Relaxed structures: Ta8Mo

One point defect at a time was put into Ta8Mo: H interstitial; N interstitial; C interstitial. The perfect cell has 27 atoms. Its lattice was held, and the atoms relaxed.

A neutral H interstitial in Ta8Mo (I4/mmm), 27-atom cell, relaxed in r2SCAN:
28
Lattice="-4.9354 -4.9354 -4.9156 -4.9354 4.9354 -4.9156 4.9354 4.9354 -4.9156" pbc="T T T"
Ta -3.321 3.33 -13.11
Mo -4.916 4.953 -11.47
Ta -6.507 3.336 -9.772
Ta -3.321 3.33 -9.829
Ta -0.028 3.305 -9.817
Ta -1.571 8.271 -8.252
Ta -4.934 1.633 -8.187
Ta -1.609 1.615 -8.19
Ta 1.607 1.611 -8.184
Mo -4.936 4.931 -8.189
Ta -1.631 4.929 -8.188
Ta 1.628 4.932 -8.184
H -2.476 -1.685 -6.554
Ta -6.567 0.005 -6.554
Ta -3.325 0.048 -6.554
Ta -3.331 3.32 -6.554
Ta 0.003 3.308 -6.554
Ta -3.377 6.486 -6.554
Ta 0.028 6.556 -6.554
Ta -4.934 1.633 -4.921
Ta -1.609 1.615 -4.918
Ta 1.607 1.611 -4.924
Mo -4.936 4.931 -4.919
Ta -1.631 4.929 -4.921
Ta 1.628 4.932 -4.924
Ta -0.028 3.305 -3.291
Ta -1.608 -1.607 -1.639
Ta -1.615 1.604 -1.639

A neutral H interstitial in Ta8Mo (I4/mmm), 27-atom cell, relaxed in PBEsol:
28
Lattice="-4.9 -4.9 -4.8783 -4.9 4.9 -4.8783 4.9 4.9 -4.8783" pbc="T T T"
Ta -3.294 3.302 -13.01
Mo -4.882 4.916 -11.383
Ta -3.294 3.302 -9.755
Ta -6.464 3.308 -9.698
Ta -0.023 3.276 -9.745
Ta -1.564 8.208 -8.189
Ta -4.9 1.626 -8.126
Ta -1.601 1.608 -8.13
Ta 1.601 1.603 -8.123
Mo -4.901 4.895 -8.128
Ta -1.623 4.891 -8.127
Ta 1.622 4.897 -8.121
H -2.465 -1.67 -6.504
Ta -6.526 0.005 -6.504
Ta -3.298 0.053 -6.504
Ta -3.303 3.293 -6.504
Ta 0.004 3.277 -6.504
Ta -3.348 6.439 -6.504
Ta 0.023 6.516 -6.504
Ta -4.9 1.626 -4.883
Ta -1.601 1.608 -4.879
Ta 1.601 1.603 -4.886
Mo -4.901 4.895 -4.881
Ta -1.623 4.891 -4.882
Ta 1.622 4.897 -4.888
Ta -0.023 3.276 -3.264
Ta -1.601 -1.601 -1.626
Ta -1.606 1.597 -1.626

A neutral N interstitial in Ta8Mo (I4/mmm), 27-atom cell, relaxed in r2SCAN:
28
Lattice="-4.9354 -4.9354 -4.9156 -4.9354 4.9354 -4.9156 4.9354 4.9354 -4.9156" pbc="T T T"
Ta -3.308 3.329 -13.094
Ta -3.304 6.525 -13.099
Mo -4.905 4.952 -11.47
Ta -3.308 3.329 -9.846
Ta -3.304 6.525 -9.841
Ta -0.026 6.608 -9.778
Mo -0.007 9.828 -9.805
Ta -4.961 1.672 -8.246
Ta -1.537 1.653 -8.244
Mo -4.942 4.893 -8.219
Ta -1.573 4.874 -8.23
Ta 1.656 4.946 -8.181
Ta -4.811 -1.631 -8.111
Ta -1.65 -1.599 -8.122
N -3.23 -1.644 -6.554
Ta -6.543 0.012 -6.554
Ta -3.263 0.363 -6.554
Ta -6.527 3.321 -6.554
Ta -3.294 3.294 -6.554
Ta 0.047 3.309 -6.554
Ta -3.32 6.219 -6.554
Ta 0.033 6.551 -6.554
Ta -4.811 -1.631 -4.997
Ta -1.65 -1.599 -4.986
Ta -1.537 1.653 -4.865
Ta -1.573 4.874 -4.879
Ta 1.656 4.946 -4.928
Ta -1.585 1.597 -1.639

A neutral N interstitial in Ta8Mo (I4/mmm), 27-atom cell, relaxed in PBEsol:
28
Lattice="-4.9 -4.9 -4.8783 -4.9 4.9 -4.8783 4.9 4.9 -4.8783" pbc="T T T"
Ta -3.28 3.3 -12.997
Ta -3.275 6.483 -12.998
Mo -4.866 4.917 -11.383
Ta -3.28 3.3 -9.769
Ta -3.275 6.483 -9.768
Ta -0.023 6.566 -9.709
Mo -0.008 9.757 -9.726
Ta -1.53 1.643 -8.179
Ta -4.923 1.666 -8.178
Ta -1.564 4.845 -8.168
Mo -4.908 4.857 -8.161
Ta -4.783 -1.624 -8.054
Ta -1.639 -1.592 -8.063
N -3.211 -1.634 -6.504
Ta -6.504 0.015 -6.504
Ta -3.238 0.363 -6.504
Ta -6.482 3.293 -6.504
Ta -3.266 3.27 -6.504
Ta 0.045 3.276 -6.504
Ta -3.295 6.167 -6.504
Ta 0.036 6.512 -6.504
Ta -4.783 -1.624 -4.955
Ta -1.639 -1.592 -4.946
Ta 1.65 4.911 -4.893
Ta -1.53 1.643 -4.83
Ta -1.564 4.845 -4.841
Ta -3.25 0.011 -3.237
Ta -1.579 1.588 -1.626

A neutral C interstitial in Ta8Mo (I4/mmm), 27-atom cell, relaxed in r2SCAN:
28
Lattice="-4.9354 -4.9354 -4.9156 -4.9354 4.9354 -4.9156 4.9354 4.9354 -4.9156" pbc="T T T"
Ta -3.309 3.331 -13.09
Ta -3.303 6.523 -13.099
Mo -4.903 4.954 -11.47
Ta -3.309 3.331 -9.849
Ta -3.303 6.523 -9.841
Ta -0.034 6.61 -9.771
Mo -0.01 9.826 -9.802
Ta -4.969 1.675 -8.253
Ta -1.531 1.657 -8.247
Mo -4.946 4.891 -8.222
Ta -1.569 4.866 -8.233
Ta 1.656 4.947 -8.18
Ta -4.811 -1.632 -8.11
Ta -1.653 -1.594 -8.116
C -3.228 -1.646 -6.554
Ta -6.545 0.013 -6.554
Ta -3.267 0.387 -6.554
Ta -6.531 3.324 -6.554
Ta -3.295 3.292 -6.554
Ta 0.054 3.307 -6.554
Ta -3.318 6.192 -6.554
Ta 0.035 6.549 -6.554
Ta -4.811 -1.632 -4.998
Ta -1.653 -1.594 -4.992
Ta -1.531 1.657 -4.862
Ta -1.569 4.866 -4.875
Ta 1.656 4.947 -4.928
Ta -1.587 1.596 -1.639

A neutral C interstitial in Ta8Mo (I4/mmm), 27-atom cell, relaxed in PBEsol:
28
Lattice="-4.9 -4.9 -4.8783 -4.9 4.9 -4.8783 4.9 4.9 -4.8783" pbc="T T T"
Ta -3.28 3.301 -12.994
Ta -3.275 6.481 -12.997
Mo -4.864 4.919 -11.383
Ta -3.28 3.301 -9.772
Ta -3.275 6.481 -9.768
Ta -0.029 6.567 -9.703
Mo -0.011 9.755 -9.724
Ta -1.525 1.646 -8.183
Ta -4.929 1.667 -8.184
Ta -1.56 4.84 -8.171
Mo -4.911 4.855 -8.163
Ta -4.783 -1.624 -8.052
Ta -1.643 -1.589 -8.057
C -3.21 -1.636 -6.504
Ta -6.506 0.017 -6.504
Ta -3.241 0.387 -6.504
Ta -6.485 3.294 -6.504
Ta -3.266 3.268 -6.504
Ta 0.051 3.276 -6.504
Ta -3.294 6.14 -6.504
Ta 0.038 6.508 -6.504
Ta -4.783 -1.624 -4.957
Ta -1.643 -1.589 -4.952
Ta 1.651 4.913 -4.893
Ta -1.525 1.646 -4.826
Ta -1.56 4.84 -4.838
Ta -3.249 0.013 -3.237
Ta -1.581 1.587 -1.626
